Relaxed structures: Cu2ZnSnSe4

In Cu2ZnSnSe4, one Cu atom in 8 was replaced by Rh, Hf or Re. All runs used one cell of 32 atoms, in which the atoms and the lattice relaxed.

Cu2ZnSnSe4 (I-42m), relaxed in r2SCAN+rVV10:
{"group": "I-42m", "cell": {"a": 5.667, "c": 11.345}, "sites": [["Cu", "4d", 0, 0.5, 0.25], ["Se", "8i", 0.2407, 0.2407, 0.8655], ["Sn", "2b", 0, 0, 0.5], ["Zn", "2a", 0, 0, 0]]}

Cu2ZnSnSe4 (I-42m), relaxed in HSE03:
{"group": "I-42m", "cell": {"a": 5.716, "c": 11.508}, "sites": [["Cu", "4d", 0, 0.5, 0.25], ["Se", "8i", 0.2442, 0.2442, 0.868], ["Sn", "2b", 0, 0, 0.5], ["Zn", "2a", 0, 0, 0]]}

Rh substituting for Cu in Cu2ZnSnSe4 (I-42m), 1 in 8, spin-polarized, relaxed in r2SCAN:
{"group": "I-4", "cell": {"a": 8.079, "c": 22.821}, "sites": [["Cu", "2a", 0, 0, 0], ["Cu", "2b", 0, 0, 0.5], ["Cu", "2d", 0, 0.5, 0.75], ["Cu", "4e", 0, 0, 0.2507], ["Cu", "4f", 0, 0.5, 0.0015], ["Rh", "2c", 0, 0.5, 0.25], ["Se", "8g", 0.0075, 0.7506, 0.4415], ["Se", "8g", 0.0078, 0.251, 0.6921], ["Se", "8g", 0.0128, 0.2459, 0.193], ["Se", "8g", 0.0131, 0.7487, 0.9433], ["Sn", "8g", 0.2453, 0.2488, 0.8755], ["Zn", "8g", 0.246, 0.249, 0.6245]]}

Rh substituting for Cu in Cu2ZnSnSe4 (I-42m), 1 in 8, spin-polarized, relaxed in PBEsol:
{"group": "I-4", "cell": {"a": 8.04, "c": 22.595}, "sites": [["Cu", "2a", 0, 0, 0], ["Cu", "2b", 0, 0, 0.5], ["Cu", "2d", 0, 0.5, 0.75], ["Cu", "4e", 0, 0, 0.2509], ["Cu", "4f", 0, 0.5, 0.0014], ["Rh", "2c", 0, 0.5, 0.25], ["Se", "8g", 0.009, 0.251, 0.6931], ["Se", "8g", 0.0096, 0.7506, 0.4426], ["Se", "8g", 0.0156, 0.7488, 0.9444], ["Se", "8g", 0.0159, 0.2472, 0.1942], ["Sn", "8g", 0.2452, 0.2478, 0.8756], ["Zn", "8g", 0.245, 0.2487, 0.6245]]}

Rh substituting for Cu in Cu2ZnSnSe4 (I-42m), 1 in 8, spin-polarized, relaxed in r2SCAN+rVV10:
{"group": "I-4", "cell": {"a": 8.041, "c": 22.701}, "sites": [["Cu", "2a", 0, 0, 0], ["Cu", "2b", 0, 0, 0.5], ["Cu", "2d", 0, 0.5, 0.75], ["Cu", "4e", 0, 0, 0.2509], ["Cu", "4f", 0, 0.5, 0.0016], ["Rh", "2c", 0, 0.5, 0.25], ["Se", "8g", 0.0078, 0.7507, 0.4416], ["Se", "8g", 0.008, 0.2511, 0.6922], ["Se", "8g", 0.0135, 0.2455, 0.193], ["Se", "8g", 0.0136, 0.7486, 0.9435], ["Sn", "8g", 0.2451, 0.2484, 0.8755], ["Zn", "8g", 0.246, 0.2489, 0.6245]]}

Hf substituting for Cu in Cu2ZnSnSe4 (I-42m), 1 in 8, spin-polarized, relaxed in r2SCAN:
{"group": "I-4", "cell": {"a": 8.189, "c": 23.057}, "sites": [["Cu", "2a", 0, 0, 0], ["Cu", "2b", 0, 0, 0.5], ["Cu", "2d", 0, 0.5, 0.75], ["Cu", "4e", 0, 0, 0.2575], ["Cu", "4f", 0, 0.5, 0.0008], ["Hf", "2c", 0, 0.5, 0.25], ["Se", "8g", 0.0111, 0.254, 0.692], ["Se", "8g", 0.0166, 0.751, 0.4439], ["Se", "8g", 0.0192, 0.2398, 0.1907], ["Se", "8g", 0.0225, 0.7491, 0.9451], ["Sn", "8g", 0.2426, 0.7455, 0.6196], ["Zn", "8g", 0.2339, 0.248, 0.6219]]}

Hf substituting for Cu in Cu2ZnSnSe4 (I-42m), 1 in 8, spin-polarized, relaxed in PBEsol:
{"group": "I-4", "cell": {"a": 8.138, "c": 22.796}, "sites": [["Cu", "2a", 0, 0, 0], ["Cu", "2b", 0, 0, 0.5], ["Cu", "2d", 0, 0.5, 0.75], ["Cu", "4e", 0, 0, 0.2567], ["Cu", "4f", 0, 0.5, 0.0003], ["Hf", "2c", 0, 0.5, 0.25], ["Se", "8g", 0.0103, 0.2538, 0.6931], ["Se", "8g", 0.0168, 0.238, 0.1907], ["Se", "8g", 0.0205, 0.7504, 0.4451], ["Se", "8g", 0.0256, 0.7496, 0.9458], ["Sn", "8g", 0.2415, 0.7466, 0.6183], ["Zn", "8g", 0.2349, 0.2477, 0.6232]]}

Hf substituting for Cu in Cu2ZnSnSe4 (I-42m), 1 in 8, spin-polarized, relaxed in r2SCAN+rVV10:
{"group": "I-4", "cell": {"a": 8.145, "c": 22.929}, "sites": [["Cu", "2a", 0, 0, 0], ["Cu", "2b", 0, 0, 0.5], ["Cu", "2d", 0, 0.5, 0.75], ["Cu", "4e", 0, 0, 0.2569], ["Cu", "4f", 0, 0.5, 0.0009], ["Hf", "2c", 0, 0.5, 0.25], ["Se", "8g", 0.0095, 0.254, 0.6922], ["Se", "8g", 0.018, 0.2389, 0.1904], ["Se", "8g", 0.0182, 0.7509, 0.4439], ["Se", "8g", 0.0247, 0.7491, 0.9453], ["Sn", "8g", 0.2426, 0.7451, 0.6187], ["Zn", "8g", 0.234, 0.2479, 0.6228]]}

Hf substituting for Cu in Cu2ZnSnSe4 (I-42m), 1 in 8, spin-polarized, relaxed in HSE03 (doubtful):
{"group": "I-4", "cell": {"a": 8.217, "c": 23.326}, "sites": [["Cu", "2a", 0, 0, 0], ["Cu", "2b", 0, 0, 0.5], ["Cu", "2d", 0, 0.5, 0.75], ["Cu", "4e", 0, 0, 0.2587], ["Cu", "4f", 0, 0.5, 0.0008], ["Hf", "2c", 0, 0.5, 0.25], ["Se", "8g", 0.0083, 0.7511, 0.4428], ["Se", "8g", 0.0127, 0.2545, 0.6906], ["Se", "8g", 0.0166, 0.7492, 0.944], ["Se", "8g", 0.0203, 0.242, 0.1906], ["Sn", "8g", 0.2432, 0.7442, 0.6218], ["Zn", "8g", 0.2336, 0.2464, 0.62]]}

Hf substituting for Cu in Cu2ZnSnSe4 (I-42m), 1 in 8, spin-polarized, relaxed in HSE06 (doubtful):
{"group": "I-4", "cell": {"a": 8.204, "c": 23.32}, "sites": [["Cu", "2a", 0, 0, 0], ["Cu", "2b", 0, 0, 0.5], ["Cu", "2d", 0, 0.5, 0.75], ["Cu", "4e", 0, 0, 0.2586], ["Cu", "4f", 0, 0.5, 0.0009], ["Hf", "2c", 0, 0.5, 0.25], ["Se", "8g", 0.0078, 0.7511, 0.4426], ["Se", "8g", 0.0126, 0.2545, 0.6905], ["Se", "8g", 0.0165, 0.7491, 0.9439], ["Se", "8g", 0.0202, 0.2419, 0.1904], ["Sn", "8g", 0.2433, 0.744, 0.6219], ["Zn", "8g", 0.2337, 0.2463, 0.62]]}

Re substituting for Cu in Cu2ZnSnSe4 (I-42m), 1 in 8, spin-polarized, relaxed in r2SCAN:
{"group": "I-4", "cell": {"a": 8.127, "c": 22.856}, "sites": [["Cu", "2a", 0, 0, 0], ["Cu", "2b", 0, 0, 0.5], ["Cu", "2d", 0, 0.5, 0.75], ["Cu", "4e", 0, 0, 0.2533], ["Cu", "4f", 0, 0.5, 0.0007], ["Re", "2c", 0, 0.5, 0.25], ["Se", "8g", 0.0077, 0.2518, 0.6922], ["Se", "8g", 0.0084, 0.7505, 0.4427], ["Se", "8g", 0.021, 0.2516, 0.195], ["Se", "8g", 0.0212, 0.7498, 0.9437], ["Sn", "8g", 0.2426, 0.2489, 0.877], ["Zn", "8g", 0.2364, 0.2437, 0.6233]]}

Re substituting for Cu in Cu2ZnSnSe4 (I-42m), 1 in 8, spin-polarized, relaxed in PBEsol:
{"group": "I-4", "cell": {"a": 8.081, "c": 22.644}, "sites": [["Cu", "2a", 0, 0, 0], ["Cu", "2b", 0, 0, 0.5], ["Cu", "2d", 0, 0.5, 0.75], ["Cu", "4e", 0, 0, 0.2529], ["Cu", "4f", 0, 0.5, 0.0008], ["Re", "2c", 0, 0.5, 0.25], ["Se", "8g", 0.0084, 0.2516, 0.6934], ["Se", "8g", 0.0096, 0.7505, 0.4437], ["Se", "8g", 0.023, 0.7496, 0.9449], ["Se", "8g", 0.0233, 0.2515, 0.1953], ["Sn", "8g", 0.2421, 0.2484, 0.8771], ["Zn", "8g", 0.2349, 0.2435, 0.6231]]}

Re substituting for Cu in Cu2ZnSnSe4 (I-42m), 1 in 8, spin-polarized, relaxed in r2SCAN+rVV10:
{"group": "I-4", "cell": {"a": 8.087, "c": 22.72}, "sites": [["Cu", "2a", 0, 0, 0], ["Cu", "2b", 0, 0, 0.5], ["Cu", "2d", 0, 0.5, 0.75], ["Cu", "4e", 0, 0, 0.253], ["Cu", "4f", 0, 0.5, 0.0008], ["Re", "2c", 0, 0.5, 0.25], ["Se", "8g", 0.0074, 0.2518, 0.6924], ["Se", "8g", 0.0083, 0.7505, 0.4427], ["Se", "8g", 0.0215, 0.2505, 0.1949], ["Se", "8g", 0.022, 0.7497, 0.9439], ["Sn", "8g", 0.2419, 0.2484, 0.877], ["Zn", "8g", 0.2365, 0.2433, 0.6235]]}

Re substituting for Cu in Cu2ZnSnSe4 (I-42m), 1 in 8, spin-polarized, relaxed in HSE06:
{"group": "I-4", "cell": {"a": 8.16, "c": 22.965}, "sites": [["Cu", "2a", 0, 0, 0], ["Cu", "2b", 0, 0, 0.5], ["Cu", "2d", 0, 0.5, 0.75], ["Cu", "4e", 0, 0, 0.2542], ["Cu", "4f", 0, 0.5, 0.5], ["Re", "2c", 0, 0.5, 0.25], ["Se", "8g", 0.0044, 0.7499, 0.4416], ["Se", "8g", 0.0068, 0.2522, 0.6912], ["Se", "8g", 0.0163, 0.7507, 0.9418], ["Se", "8g", 0.0167, 0.2525, 0.1948], ["Sn", "8g", 0.2439, 0.2498, 0.876], ["Zn", "8g", 0.2382, 0.243, 0.6232]]}
